Computed properties of AuMgPt4 (P-6)

AuMgPt4 was modelled from LiMgPt4 (P-6; itself made from MgPt2 by substitution) by replacing Li by Au.

Method
VASP relaxed the cell in PBEsol, with PBE PAW potentials (Mg, Pt, Au), a 520 eV cutoff, Gaussian smearing of 0.1 eV. That geometry also served for LAK (VASP). A copy was also relaxed with the machine-learned potential SevenNet-0.

Computing times, on virtual CPUs of a shared server
Method | k-points | One run
PBEsol (VASP) | 9×9×8 | 79 s on 1 CPU
LAK (VASP) | 9×9×8 | 5.9 min on 1 CPU
SevenNet-0 | n/a | under 1 s on 1 CPU
One run is the wall time to compute the 6-atom cell from scratch, at fixed geometry with those k-points, plus any analysis of its bands, orbitals and charges, which differs between methods.

The density of states is a broadened average over interpolated bands, and can be 20% or more from the value at the Fermi level itself.

Structure
Hexagonal, P-6 (No. 174), with a = 4.803 Å, c = 4.636 Å
Au 1d (1/3, 2/3, 1/2)
Mg 1b (0, 0, 1/2)
Pt 1f (2/3, 1/3, 1/2), 3j (0.3403, 0.0038, 0)

Stability
At 0 K, SevenNet-0 finds no imaginary vibration in a supercell of 48 atoms.

Properties
Property | Method and value
Formation energy (eV/atom) | PBEsol gives −0.315, SevenNet-0 gives −0.316
Volume per atom (Å³) | PBEsol gives 15.44, SevenNet-0 gives 16.13
Bulk modulus (GPa) | SevenNet-0 gives 182
Density of states at E_F (states/eV per atom) | PBEsol gives 0.68, LAK gives 0.56

It has no band gap in PBEsol, and the states at the Fermi level are mainly Pt d.